Relaxed structures: InGaSSe

In InGaSSe, every In atom was replaced by Na or Ag. Each began in the structure of InGaSSe, and the atoms and the lattice relaxed within its symmetry.

InGaSSe (R3m), relaxed in LDA (GPAW):
{"group": "R3m", "cell": {"a": 3.75, "c": 23.757}, "sites": [["Ga", "3a", 0, 0, 0.998], ["In", "3a", 0, 0, 0.1062], ["S", "3a", 0, 0, 0.6224], ["Se", "3a", 0, 0, 0.8312]]}

InGaSSe (R3m), relaxed in optB88-vdW (CP2K):
{"group": "R3m", "cell": {"a": 3.862, "c": 24.502}, "sites": [["Ga", "3a", 0, 0, 0.9976], ["In", "3a", 0, 0, 0.1061], ["S", "3a", 0, 0, 0.6234], ["Se", "3a", 0, 0, 0.8305]]}

NaGaSSe (R3m), unstable to distortion according to a learned potential, relaxed in PBE+D3(BJ) (VASP):
{"group": "R3m", "cell": {"a": 3.504, "c": 26.553}, "sites": [["Ga", "3a", 0, 0, 0.9924], ["Na", "3a", 0, 0, 0.1037], ["S", "3a", 0, 0, 0.6147], ["Se", "3a", 0, 0, 0.847]]}

NaGaSSe (R3m), unstable to distortion according to a learned potential, relaxed in optB88-vdW (CP2K):
{"group": "R3m", "cell": {"a": 3.625, "c": 26.64}, "sites": [["Ga", "3a", 0, 0, 0.0079], ["Na", "3a", 0, 0, 0.8952], ["S", "3a", 0, 0, 0.3842], ["Se", "3a", 0, 0, 0.155]]}

AgGaSSe (R3m), unstable to distortion according to a learned potential, relaxed in LDA (GPAW):
{"group": "R3m", "cell": {"a": 3.583, "c": 22.82}, "sites": [["Ag", "3a", 0, 0, 0.8931], ["Ga", "3a", 0, 0, 0.0011], ["S", "3a", 0, 0, 0.3838], ["Se", "3a", 0, 0, 0.1642]]}

AgGaSSe (R3m), unstable to distortion according to a learned potential, relaxed in optB88-vdW (CP2K):
{"group": "R3m", "cell": {"a": 3.668, "c": 24.22}, "sites": [["Ag", "3a", 0, 0, 0.1046], ["Ga", "3a", 0, 0, 0.9985], ["S", "3a", 0, 0, 0.619], ["Se", "3a", 0, 0, 0.8357]]}

AgGaSSe (R3m), held on the lattice of InGaSSe, relaxed in PBE+D3(BJ) (VASP):
{"group": "R3m", "cell": {"a": 3.802, "c": 24.181}, "sites": [["Ag", "3a", 0, 0, 0.1065], ["Ga", "3a", 0, 0, 0.0008], ["S", "3a", 0, 0, 0.6252], ["Se", "3a", 0, 0, 0.8252]]}

AgGaSSe (R3m), held on the lattice of InGaSSe, relaxed in optB88-vdW (CP2K):
{"group": "R3m", "cell": {"a": 3.863, "c": 24.498}, "sites": [["Ag", "3a", 0, 0, 0.1064], ["Ga", "3a", 0, 0, 0.9998], ["S", "3a", 0, 0, 0.6245], ["Se", "3a", 0, 0, 0.8269]]}
